CrHg3 (I4/mmm)

CrHg3 was modelled from CrAu3 (I4/mmm) by replacing Au by Hg.

How was it computed?
Structure relaxed by PBEsol in the program VASP. Relaxed separately: the hybrid HSE06 (our DFT code).

Computing times, on virtual CPUs of a shared AMD EPYC server
Method | k-points | One run
PBEsol (VASP) | 9×9×5 | not given
mBEEF (VASP) | 9×9×5 | not given
r2SCAN (our DFT code) | 9×9×5 | 47 s on 1 CPU
HSE06 (our DFT code) | 7×7×4 | 34 s on 12 CPUs
PBEsol+DMFT (w2dynamics) | 12×12×12 | not given
One run is the wall time to compute the 8-atom cell from scratch, at fixed geometry with those k-points, plus any analysis of its bands, orbitals and charges, which differs between methods. DMFT's k-points and times are for primitive cells, which can have fewer atoms, and one run covers its bands and all the iterations of its loop.

A machine-learned potential finds that this structure, once disturbed, distorts and gains at least 19 meV per atom. The anisotropy is the energy with the spins across an axis, as a mean over such directions, less that with them along it. Here that axis is the magnetic structure's main axis of symmetry. It is the spin-orbit part alone, with no dipolar or shape energy, for a perfectly ordered crystal at 0 K, from the magnetic force theorem on a finer k-mesh than the one listed (in the first method, 15×15×7). In tests on 17 metals, PBEsol gave the measured sign for 16, but came within a factor of two for only 10. HSE06 tends to make a metal's bands too wide and its moments too large, so a GGA is often nearer to measurement. Bulk CrHg3 was computed with one antiparallel order, which can lower its symmetry. At its relaxed geometry under PBEsol, the parallel order ends about 90 meV per magnetic atom lower, so the moment, gap and stability given are not the ground state's.

Where are the atoms?
{"space_group": "I4/mmm (No. 139)", "abc_angstrom": [4.252, 4.252, 8.912], "angles": [90, 90, 90], "sites": [["Cr", "2a", 0, 0, 0], ["Hg", "2b", 0, 0, 0.5], ["Hg", "4d", 0, 0.5, 0.25]]}

What does the calculation predict?
Property | PBEsol | HSE06
Formation energy (eV/atom) | 0.323 | 0.077
Volume per atom (Å³) | 20.15 | 21.64
Magnetocrystalline anisotropy (positive for an easy axis), in meV/atom | −0.069 | n/a
Magnetocrystalline anisotropy per volume (positive for an easy axis), in MJ/m³ | −0.55 | n/a

It has no band gap in PBEsol, and the states at the Fermi level are mainly Cr d and Hg p. It has none in HSE06 either. r2SCAN in our DFT code disagrees on the magnetocrystalline anisotropy (positive for an easy axis), giving −0.131 meV/atom. Dynamical mean-field theory (PBEsol+DMFT in w2dynamics; U = 4.5 eV and J = 0.7 eV on Cr d) describes the paramagnet at 600 K. Such results depend on U and J. The paramagnet is a bad metal, in which d electrons of Cr scatter too strongly to form quasiparticles, so it has no mass enhancement. It has unscreened d moments of up to 4.4 μB.

What is known of its stability?
At 0 K, PBEsol in our DFT code finds no imaginary vibration at the zone centre, though the machine-learned potential PET-OMat-S finds almost no stiffness against one strain. In PBEsol it is unstable against its elements.